Hf5Zn (P4/mmm)

The starting structure is a calculated one from the Alexandria database (agm003299305).

How was it computed?
Structure relaxed by r2SCAN in our DFT code. Also run on that structure: the hybrid HSE06 (our DFT code). Relaxed separately: PBEsol (our DFT code) and the machine-learned potential MACE-MPA-0.

Computing times, on virtual CPUs of a shared AMD EPYC server
Method | k-points | One run
r2SCAN (our DFT code) | 11×11×3 | 44 s on 1 CPU
r2SCAN (VASP) | 11×11×3 | not given
PBEsol (our DFT code) | 11×11×3 | 29 s on 1 CPU
r2SCAN-L (VASP) | 11×11×3 | not given
r2SCAN+D3(BJ) (our DFT code) | 11×11×3 | 31 s on 1 CPU
HSE06 (our DFT code) | 10×10×3 | 34 s on 8 CPUs
HSE03 (our DFT code) | 10×10×3 | 35 s on 8 CPUs
MACE-MPA-0 | n/a | under 1 s on 1 CPU
One run is the wall time to compute the 6-atom cell from scratch, at fixed geometry with those k-points, plus any analysis of its bands, orbitals and charges, which differs between methods.

HSE06 tends to make a metal's bands too wide and its moments too large, so a GGA is often nearer to measurement. The density of states is a broadened average over interpolated bands, and can be 20% or more from the value at the Fermi level itself.

Where are the atoms?
data_Hf5Zn
_symmetry_space_group_name_H-M 'P4/mmm'
_symmetry_Int_Tables_number 123
_cell_length_a 3.182
_cell_length_b 3.182
_cell_length_c 12.441
_cell_angle_alpha 90
_cell_angle_beta 90
_cell_angle_gamma 90
loop_
_atom_site_label
_atom_site_fract_x
_atom_site_fract_y
_atom_site_fract_z
Zn1 0.5 0.5 0.5
Hf1 0 0 0
Hf2 0 0 0.3545
Hf3 0.5 0.5 0.1818

What does the calculation predict?
Property | r2SCAN | HSE06 | PBEsol | MACE-MPA-0
Formation energy (eV/atom) | −0.051 | n/a | −0.049 | −0.050
Volume per atom (Å³) | 21.00 | n/a | 20.28 | 20.94
Bulk modulus (GPa) | n/a | n/a | 111 | 113
Density of states at E_F (states/eV per atom) | 1.06 | 0.82 | 1.18 | n/a
Shear modulus (GPa) | n/a | n/a | 50 | 41
Debye temperature from elasticity (K) | n/a | n/a | 240 | 217
Highest phonon at Γ (cm⁻¹) | n/a | n/a | 172 | 148

It has no band gap in r2SCAN, and the states at the Fermi level are mainly Hf d. It has none in HSE06 or HSE03 either.

What is known of its stability?
At 0 K, PBEsol finds no imaginary vibration at the zone centre.